Relaxed structures: WTe2

Superlattices of WTe2 and ReTe2 were built with (0001) interfaces. Each has n planes of W and then n of Re, and n was varied. Each stands free: its atoms and lattice relaxed, so the two kinds of layer share one in-plane lattice. The two pure crystals are given unstrained, in the same structure.

WTe2 (P63/mmc), relaxed in r2SCAN+rVV10 (VASP):
{"group": "P6_3/mmc", "cell": {"a": 3.545, "c": 14.24}, "sites": [["Te", "4f", "1/3", "2/3", 0.6235], ["W", "2c", "1/3", "2/3", 0.25]]}

ReWTe4 (P-6m2), 1 + 1 superlattice, spin-polarized, unstable to distortion according to a learned potential, relaxed in r2SCAN+rVV10 (VASP):
{"group": "P-6m2", "cell": {"a": 3.594, "c": 13.953}, "sites": [["Re", "1e", "2/3", "1/3", 0], ["Te", "2h", "1/3", "2/3", 0.1227], ["Te", "2i", "2/3", "1/3", 0.3722], ["W", "1d", "1/3", "2/3", 0.5]]}

ReWTe4 (P-6m2), 1 + 1 superlattice, spin-polarized, unstable to distortion according to a learned potential, relaxed in rev-vdW-DF2 (VASP):
{"group": "P-6m2", "cell": {"a": 3.591, "c": 13.763}, "sites": [["Re", "1e", "2/3", "1/3", 0], ["Te", "2h", "1/3", "2/3", 0.1251], ["Te", "2i", "2/3", "1/3", 0.3691], ["W", "1d", "1/3", "2/3", 0.5]]}

ReWTe4 (P-3m1), 2 + 2 superlattice, spin-polarized, unstable to distortion according to a learned potential, relaxed in rev-vdW-DF2 (VASP):
{"group": "P-3m1", "cell": {"a": 3.584, "c": 27.58}, "sites": [["Re", "2d", "1/3", "2/3", 0.1227], ["Te", "2d", "1/3", "2/3", 0.3076], ["Te", "2d", "1/3", "2/3", 0.4384], ["Te", "2d", "1/3", "2/3", 0.8147], ["Te", "2d", "1/3", "2/3", 0.9404], ["W", "2d", "1/3", "2/3", 0.627]]}

ReTe2 (P63/mmc), unstable to distortion according to a learned potential, relaxed in r2SCAN+rVV10 (VASP):
{"group": "P6_3/mmc", "cell": {"a": 3.69, "c": 13.482}, "sites": [["Re", "2c", "1/3", "2/3", 0.25], ["Te", "4f", "1/3", "2/3", 0.6281]]}
